Relaxed structures: Cs2NiCl5

Films of Cs2NiCl5 with (100) faces were cut to different thicknesses. Each has the bulk's composition, and bare surfaces. Indices refer to the conventional cell of the ordered crystal (I4mm). The in-plane lattice was held at the bulk's, and all atoms relaxed.

The (100) surface of Cs2NiCl5 (I4mm), 7.2 Å film, spin-polarized, relaxed in HSE06:
16
Lattice="7.4094 0 0 0 10.0939 0 0 0 19.6819" pbc="T T F"
Cl 2.167 7.712 6.595
Cl 5.242 7.712 6.595
Cs 0 5.181 7.873
Cl 3.705 5 7.98
Ni 3.705 7.315 8.113
Cs 0 9.874 8.27
Cl 2.15 7.508 9.706
Cl 5.26 7.508 9.706
Cl 1.555 2.461 9.976
Cl 5.854 2.461 9.976
Cs 3.705 4.827 11.411
Ni 0 2.268 11.569
Cl 0 10.047 11.702
Cs 3.705 0.135 11.809
Cl 1.537 2.665 13.087
Cl 5.872 2.665 13.087

The (100) surface of Cs2NiCl5 (I4mm), 7.2 Å film, spin-polarized, relaxed in PBEsol:
16
Lattice="7.2094 0 0 0 9.7282 0 0 0 19.6819" pbc="T T F"
Cl 2.084 7.387 6.632
Cl 5.125 7.387 6.632
Cs 0 4.991 7.983
Cl 3.605 4.772 8.073
Ni 3.605 7.062 8.153
Cs 0 9.564 8.225
Cl 2.062 7.276 9.723
Cl 5.148 7.276 9.723
Cl 1.543 2.412 9.959
Cl 5.666 2.412 9.959
Ni 0 2.198 11.528
Cs 3.605 4.7 11.457
Cl 0 9.636 11.609
Cs 3.605 0.127 11.699
Cl 1.521 2.523 13.049
Cl 5.689 2.523 13.049

The (100) surface of Cs2NiCl5 (I4mm), 7.2 Å film, spin-polarized, relaxed in r2SCAN:
16
Lattice="7.3034 0 0 0 9.9608 0 0 0 19.6819" pbc="T T F"
Cl 2.112 7.572 6.58
Cl 5.191 7.572 6.58
Cs 0 5.092 7.93
Cl 3.652 4.906 8.032
Ni 3.652 7.218 8.109
Cs 0 9.798 8.205
Cl 2.092 7.445 9.7
Cl 5.212 7.445 9.7
Cl 1.56 2.464 9.982
Cl 5.743 2.464 9.982
Cs 3.652 4.817 11.477
Ni 0 2.238 11.573
Cl 0 9.886 11.65
Cs 3.652 0.112 11.752
Cl 1.539 2.592 13.102
Cl 5.764 2.592 13.102

The (100) surface of Cs2NiCl5 (I4mm), 10.8 Å film, spin-polarized, relaxed in HSE06:
24
Lattice="7.4094 0 0 0 10.0939 0 0 0 23.2866" pbc="T T F"
Cl 2.163 7.678 6.476
Cl 5.247 7.678 6.476
Cs 0 5.204 7.865
Cl 3.705 4.991 7.982
Ni 3.705 7.31 7.999
Cs 0 9.901 8.169
Cl 2.146 7.548 9.578
Cl 5.263 7.548 9.578
Cl 1.544 2.539 10.083
Cl 5.866 2.539 10.083
Ni 0 2.254 11.643
Cs 3.705 5.02 11.643
Cl 0 10.033 11.643
Cs 3.705 10.061 11.643
Cl 1.544 2.539 13.204
Cl 5.866 2.539 13.204
Cl 2.146 7.548 13.709
Cl 5.263 7.548 13.709
Cs 0 9.901 15.118
Cl 3.705 4.991 15.305
Ni 3.705 7.31 15.288
Cs 0 5.204 15.421
Cl 2.163 7.678 16.81
Cl 5.247 7.678 16.81

The (100) surface of Cs2NiCl5 (I4mm), 10.8 Å film, spin-polarized, relaxed in PBEsol:
24
Lattice="7.2094 0 0 0 9.7282 0 0 0 23.2866" pbc="T T F"
Cl 2.078 7.366 6.578
Cl 5.131 7.366 6.578
Cs 0 4.999 8.005
Cl 3.605 4.764 8.106
Ni 3.605 7.057 8.098
Cs 0 9.579 8.209
Cl 2.059 7.293 9.657
Cl 5.15 7.293 9.657
Cl 1.532 2.461 10.092
Cl 5.677 2.461 10.092
Cs 3.605 0.006 11.643
Ni 0 2.191 11.643
Cs 3.605 4.853 11.643
Cl 0 9.633 11.643
Cl 1.532 2.461 13.194
Cl 5.677 2.461 13.194
Cl 2.059 7.293 13.63
Cl 5.15 7.293 13.63
Cs 0 9.579 15.078
Cl 3.605 4.764 15.18
Ni 3.605 7.057 15.189
Cs 0 4.999 15.282
Cl 2.078 7.366 16.709
Cl 5.131 7.366 16.709

The (100) surface of Cs2NiCl5 (I4mm), 10.8 Å film, spin-polarized, relaxed in r2SCAN:
24
Lattice="7.3034 0 0 0 9.9608 0 0 0 23.2866" pbc="T T F"
Cl 2.108 7.548 6.504
Cl 5.196 7.548 6.504
Cs 0 5.105 7.932
Cl 3.652 4.895 8.041
Ni 3.652 7.211 8.036
Cs 0 9.813 8.157
Cl 2.089 7.464 9.615
Cl 5.214 7.464 9.615
Cl 1.55 2.521 10.078
Cl 5.753 2.521 10.078
Ni 0 2.233 11.643
Cs 3.652 4.973 11.643
Cl 0 9.886 11.643
Cs 3.652 9.953 11.643
Cl 1.55 2.521 13.209
Cl 5.753 2.521 13.209
Cl 2.089 7.464 13.671
Cl 5.214 7.464 13.671
Cs 0 9.813 15.13
Cl 3.652 4.895 15.246
Ni 3.652 7.211 15.251
Cs 0 5.105 15.355
Cl 2.108 7.548 16.782
Cl 5.196 7.548 16.782

The (100) surface of Cs2NiCl5 (I4mm), 14.4 Å film, spin-polarized, relaxed in HSE06:
32
Lattice="7.4094 0 0 0 10.0939 0 0 0 26.8914" pbc="T T F"
Cl 2.164 7.678 6.447
Cl 5.245 7.678 6.447
Cs 0 5.195 7.805
Cl 3.705 4.994 7.947
Ni 3.705 7.31 7.97
Cs 0 9.889 8.137
Cl 2.145 7.544 9.551
Cl 5.264 7.544 9.551
Cl 1.548 2.511 9.964
Cl 5.862 2.511 9.964
Ni 0 2.256 11.528
Cs 3.705 5.035 11.566
Cl 0 10.039 11.621
Cs 3.705 10.081 11.631
Cl 1.547 2.583 13.073
Cl 5.863 2.583 13.073
Cl 2.158 7.63 13.819
Cl 5.252 7.63 13.819
Cs 0 5.034 15.26
Cl 3.705 4.992 15.27
Cs 0 10.082 15.325
Ni 3.705 7.303 15.364
Cl 2.157 7.558 16.927
Cl 5.252 7.558 16.927
Cl 1.56 2.497 17.341
Cl 5.85 2.497 17.341
Cs 3.705 4.843 18.754
Ni 0 2.263 18.921
Cl 0 10.041 18.944
Cs 3.705 0.148 19.087
Cl 1.54 2.631 20.445
Cl 5.869 2.631 20.445

The (100) surface of Cs2NiCl5 (I4mm), 14.4 Å film, spin-polarized, relaxed in PBEsol:
32
Lattice="7.2094 0 0 0 9.7282 0 0 0 26.8914" pbc="T T F"
Cl 2.08 7.363 6.588
Cl 5.129 7.363 6.588
Cs 0 4.994 7.998
Cl 3.605 4.764 8.117
Ni 3.605 7.055 8.11
Cs 0 9.572 8.211
Cl 2.058 7.292 9.669
Cl 5.151 7.292 9.669
Cl 1.537 2.448 10.042
Cl 5.672 2.448 10.042
Ni 0 2.19 11.589
Cs 3.605 4.872 11.645
Cs 3.605 0.009 11.666
Cl 0 9.632 11.652
Cl 1.534 2.476 13.129
Cl 5.675 2.476 13.129
Cl 2.071 7.34 13.762
Cl 5.139 7.34 13.762
Cs 0 0.007 15.247
Cl 3.605 4.768 15.24
Cs 0 4.873 15.225
Ni 3.605 7.055 15.303
Cl 2.068 7.312 16.85
Cl 5.142 7.312 16.85
Cl 1.546 2.428 17.223
Cl 5.663 2.428 17.223
Cs 3.605 4.708 18.68
Ni 0 2.191 18.782
Cl 0 9.628 18.775
Cs 3.605 0.13 18.894
Cl 1.524 2.499 20.303
Cl 5.685 2.499 20.303

The (100) surface of Cs2NiCl5 (I4mm), 14.4 Å film, spin-polarized, relaxed in r2SCAN:
32
Lattice="7.3034 0 0 0 9.9608 0 0 0 26.8914" pbc="T T F"
Cl 2.109 7.548 6.492
Cl 5.194 7.548 6.492
Cs 0 5.1 7.9
Cl 3.652 4.896 8.027
Ni 3.652 7.211 8.024
Cs 0 9.805 8.139
Cl 2.088 7.462 9.605
Cl 5.215 7.462 9.605
Cl 1.553 2.505 10.009
Cl 5.75 2.505 10.009
Cs 3.652 0 11.641
Ni 0 2.231 11.574
Cs 3.652 4.986 11.613
Cl 0 9.883 11.632
Cl 1.552 2.536 13.128
Cl 5.751 2.536 13.128
Cl 2.1 7.516 13.763
Cl 5.204 7.516 13.763
Cs 0 0.005 15.278
Cl 3.652 4.903 15.259
Cs 0 4.981 15.251
Ni 3.652 7.211 15.318
Cl 2.098 7.486 16.882
Cl 5.205 7.486 16.882
Cl 1.563 2.481 17.287
Cl 5.74 2.481 17.287
Cs 3.652 4.825 18.752
Ni 0 2.23 18.867
Cl 0 9.876 18.865
Cs 3.652 0.12 18.992
Cl 1.542 2.567 20.399
Cl 5.761 2.567 20.399

The (100) surface of Cs2NiCl5 (I4mm), 18.0 Å film, spin-polarized, relaxed in HSE06:
40
Lattice="7.4094 0 0 0 10.0939 0 0 0 30.4961" pbc="T T F"
Cl 2.164 7.676 6.406
Cl 5.245 7.676 6.406
Cs 0 5.196 7.771
Cl 3.705 4.991 7.909
Ni 3.705 7.308 7.929
Cs 0 9.888 8.1
Cl 2.145 7.543 9.508
Cl 5.264 7.543 9.508
Cl 1.546 2.516 9.941
Cl 5.864 2.516 9.941
Ni 0 2.256 11.505
Cs 3.705 5.03 11.533
Cl 0 10.04 11.586
Cs 3.705 10.08 11.572
Cl 1.547 2.576 13.052
Cl 5.862 2.576 13.052
Cl 2.154 7.6 13.7
Cl 5.255 7.6 13.7
Cs 0 0.01 15.248
Cl 3.705 4.992 15.248
Cs 0 5.056 15.248
Ni 3.705 7.303 15.248
Cl 2.154 7.6 16.796
Cl 5.255 7.6 16.796
Cl 1.547 2.576 17.444
Cl 5.862 2.576 17.444
Cl 0 10.04 18.91
Cs 3.705 10.08 18.924
Ni 0 2.256 18.992
Cs 3.705 5.03 18.964
Cl 1.546 2.516 20.555
Cl 5.864 2.516 20.555
Cl 2.145 7.543 20.988
Cl 5.264 7.543 20.988
Cs 0 9.888 22.397
Cl 3.705 4.991 22.587
Ni 3.705 7.308 22.568
Cs 0 5.196 22.726
Cl 2.164 7.676 24.09
Cl 5.245 7.676 24.09

The (100) surface of Cs2NiCl5 (I4mm), 18.0 Å film, spin-polarized, relaxed in PBEsol:
40
Lattice="7.2094 0 0 0 9.7282 0 0 0 30.4961" pbc="T T F"
Cl 2.08 7.362 6.586
Cl 5.13 7.362 6.586
Cs 0 4.993 7.997
Cl 3.605 4.761 8.115
Ni 3.605 7.053 8.107
Cs 0 9.57 8.216
Cl 2.059 7.288 9.666
Cl 5.151 7.288 9.666
Cl 1.535 2.449 10.051
Cl 5.674 2.449 10.051
Ni 0 2.191 11.6
Cs 3.605 4.865 11.643
Cs 3.605 0.009 11.655
Cl 0 9.633 11.66
Cl 1.535 2.475 13.141
Cl 5.675 2.475 13.141
Cl 2.065 7.328 13.711
Cl 5.144 7.328 13.711
Cs 0 0.026 15.248
Cl 3.605 4.767 15.248
Cs 0 4.877 15.248
Ni 3.605 7.055 15.248
Cl 2.065 7.328 16.785
Cl 5.144 7.328 16.785
Cl 1.535 2.475 17.355
Cl 5.675 2.475 17.355
Cs 3.605 0.009 18.841
Cl 0 9.633 18.836
Ni 0 2.191 18.897
Cs 3.605 4.865 18.853
Cl 1.535 2.449 20.445
Cl 5.674 2.449 20.445
Cl 2.059 7.288 20.83
Cl 5.151 7.288 20.83
Cs 0 9.57 22.28
Cl 3.605 4.761 22.381
Ni 3.605 7.053 22.389
Cs 0 4.993 22.499
Cl 2.08 7.362 23.91
Cl 5.13 7.362 23.91

The (100) surface of Cs2NiCl5 (I4mm), 18.0 Å film, spin-polarized, relaxed in r2SCAN:
40
Lattice="7.3034 0 0 0 9.9608 0 0 0 30.4961" pbc="T T F"
Cl 2.109 7.547 6.465
Cl 5.194 7.547 6.465
Cs 0 5.1 7.876
Cl 3.652 4.894 7.999
Ni 3.652 7.209 7.997
Cs 0 9.804 8.117
Cl 2.089 7.46 9.578
Cl 5.215 7.46 9.578
Cl 1.552 2.507 9.994
Cl 5.751 2.507 9.994
Cs 3.652 -0.001 11.606
Ni 0 2.231 11.559
Cs 3.652 4.98 11.59
Cl 0 9.884 11.612
Cl 1.553 2.534 13.115
Cl 5.751 2.534 13.115
Cl 2.096 7.5 13.695
Cl 5.207 7.5 13.695
Cs 0 0.021 15.248
Cl 3.652 4.898 15.248
Cs 0 4.99 15.248
Ni 3.652 7.208 15.248
Cl 2.096 7.5 16.802
Cl 5.207 7.5 16.802
Cl 1.553 2.534 17.382
Cl 5.751 2.534 17.382
Cs 3.652 -0.001 18.89
Ni 0 2.231 18.937
Cs 3.652 4.98 18.906
Cl 0 9.884 18.884
Cl 1.552 2.507 20.502
Cl 5.751 2.507 20.502
Cl 2.089 7.46 20.918
Cl 5.215 7.46 20.918
Cs 0 9.804 22.379
Cl 3.652 4.894 22.497
Ni 3.652 7.209 22.499
Cs 0 5.1 22.62
Cl 2.109 7.547 24.031
Cl 5.194 7.547 24.031
